Relaxed structures: CdCN2

Biaxial strain was applied to CdCN2 in the (11-20) plane. Positive strain is tensile. The atoms and the rest of the lattice relaxed, so that the only stress is the imposed one.

CdCN2 (R-3m), relaxed in TM (VASP):
{"group": "R-3m", "cell": {"a": 3.539, "c": 14.637}, "sites": [["C", "3b", 0, 0, 0.5], ["Cd", "3a", 0, 0, 0], ["N", "6c", 0, 0, 0.4156]]}

CdCN2 (R-3m), -0.8% biaxial strain in the (11-20) plane, relaxed in HSE06 (VASP):
{"group": "C2/m", "cell": {"a": 6.147, "b": 3.612, "c": 5.223, "beta": 113.1}, "sites": [["C", "2d", 0, 0.5, 0.5], ["Cd", "2a", 0, 0, 0], ["N", "4i", 0.0844, 0.5, 0.7549]]}

CdCN2 (R-3m), -0.8% biaxial strain in the (11-20) plane, relaxed in PBEsol (Quantum ESPRESSO):
{"group": "C2/m", "cell": {"a": 6.053, "b": 3.557, "c": 5.212, "beta": 112.78}, "sites": [["C", "2d", 0, 0.5, 0.5], ["Cd", "2a", 0, 0, 0], ["N", "4i", 0.0848, 0.5, 0.7569]]}

CdCN2 (R-3m), -0.8% biaxial strain in the (11-20) plane, relaxed in r2SCAN (VASP):
{"group": "C2/m", "cell": {"a": 6.11, "b": 3.591, "c": 5.235, "beta": 112.9}, "sites": [["C", "2d", 0, 0.5, 0.5], ["Cd", "2a", 0, 0, 0], ["N", "4i", 0.0839, 0.5, 0.7549]]}

CdCN2 (R-3m), -0.8% biaxial strain in the (11-20) plane, relaxed in TM (VASP):
{"group": "C2/m", "cell": {"a": 6.081, "b": 3.577, "c": 5.247, "beta": 112.72}, "sites": [["C", "2d", 0, 0.5, 0.5], ["Cd", "2a", 0, 0, 0], ["N", "4i", 0.0833, 0.5, 0.7551]]}

CdCN2 (R-3m), +0.8% biaxial strain in the (11-20) plane, relaxed in HSE06 (VASP):
{"group": "C2/m", "cell": {"a": 6.246, "b": 3.546, "c": 5.307, "beta": 113.1}, "sites": [["C", "2d", 0, 0.5, 0.5], ["Cd", "2a", 0, 0, 0], ["N", "4i", 0.084, 0.5, 0.7513]]}

CdCN2 (R-3m), +0.8% biaxial strain in the (11-20) plane, relaxed in PBEsol (Quantum ESPRESSO):
{"group": "C2/m", "cell": {"a": 6.151, "b": 3.49, "c": 5.296, "beta": 112.78}, "sites": [["C", "2d", 0, 0.5, 0.5], ["Cd", "2a", 0, 0, 0], ["N", "4i", 0.085, 0.5, 0.7532]]}

CdCN2 (R-3m), +0.8% biaxial strain in the (11-20) plane, relaxed in r2SCAN (VASP):
{"group": "C2/m", "cell": {"a": 6.209, "b": 3.524, "c": 5.319, "beta": 112.9}, "sites": [["C", "2d", 0, 0.5, 0.5], ["Cd", "2a", 0, 0, 0], ["N", "4i", 0.0846, 0.5, 0.7513]]}

CdCN2 (R-3m), +0.8% biaxial strain in the (11-20) plane, relaxed in TM (VASP):
{"group": "C2/m", "cell": {"a": 6.179, "b": 3.503, "c": 5.332, "beta": 112.72}, "sites": [["C", "2d", 0, 0.5, 0.5], ["Cd", "2a", 0, 0, 0], ["N", "4i", 0.0854, 0.5, 0.7515]]}

CdCN2 (R-3m), +1.6% biaxial strain in the (11-20) plane, relaxed in HSE06 (VASP):
{"group": "C2/m", "cell": {"a": 6.296, "b": 3.516, "c": 5.349, "beta": 113.1}, "sites": [["C", "2d", 0, 0.5, 0.5], ["Cd", "2a", 0, 0, 0], ["N", "4i", 0.0834, 0.5, 0.7495]]}

CdCN2 (R-3m), +1.6% biaxial strain in the (11-20) plane, relaxed in PBEsol (Quantum ESPRESSO):
{"group": "C2/m", "cell": {"a": 6.2, "b": 3.46, "c": 5.338, "beta": 112.78}, "sites": [["C", "2d", 0, 0.5, 0.5], ["Cd", "2a", 0, 0, 0], ["N", "4i", 0.0848, 0.5, 0.7514]]}

CdCN2 (R-3m), +1.6% biaxial strain in the (11-20) plane, relaxed in r2SCAN (VASP):
{"group": "C2/m", "cell": {"a": 6.258, "b": 3.493, "c": 5.362, "beta": 112.9}, "sites": [["C", "2d", 0, 0.5, 0.5], ["Cd", "2a", 0, 0, 0], ["N", "4i", 0.0845, 0.5, 0.7495]]}

CdCN2 (R-3m), +1.6% biaxial strain in the (11-20) plane, relaxed in TM (VASP):
{"group": "C2/m", "cell": {"a": 6.228, "b": 3.469, "c": 5.374, "beta": 112.72}, "sites": [["C", "2d", 0, 0.5, 0.5], ["Cd", "2a", 0, 0, 0], ["N", "4i", 0.0861, 0.5, 0.7497]]}

CdCN2 (R-3m), +1.6% biaxial strain in the (11-20) plane, other dimensions held, relaxed in HSE06 (VASP):
{"group": "C2/m", "cell": {"a": 6.296, "b": 3.578, "c": 5.349, "beta": 113.1}, "sites": [["C", "2d", 0, 0.5, 0.5], ["Cd", "2a", 0, 0, 0], ["N", "4i", 0.0831, 0.5, 0.7498]]}

CdCN2 (R-3m), +1.6% biaxial strain in the (11-20) plane, other dimensions held, relaxed in PBEsol (Quantum ESPRESSO):
{"group": "C2/m", "cell": {"a": 6.2, "b": 3.523, "c": 5.338, "beta": 112.78}, "sites": [["C", "2d", 0, 0.5, 0.5], ["Cd", "2a", 0, 0, 0], ["N", "4i", 0.084, 0.5, 0.7517]]}

CdCN2 (R-3m), +1.6% biaxial strain in the (11-20) plane, other dimensions held, relaxed in r2SCAN (VASP):
{"group": "C2/m", "cell": {"a": 6.258, "b": 3.556, "c": 5.362, "beta": 112.9}, "sites": [["C", "2d", 0, 0.5, 0.5], ["Cd", "2a", 0, 0, 0], ["N", "4i", 0.0836, 0.5, 0.7498]]}

CdCN2 (R-3m), +1.6% biaxial strain in the (11-20) plane, other dimensions held, relaxed in TM (VASP):
{"group": "C2/m", "cell": {"a": 6.228, "b": 3.539, "c": 5.374, "beta": 112.72}, "sites": [["C", "2d", 0, 0.5, 0.5], ["Cd", "2a", 0, 0, 0], ["N", "4i", 0.0843, 0.5, 0.75]]}
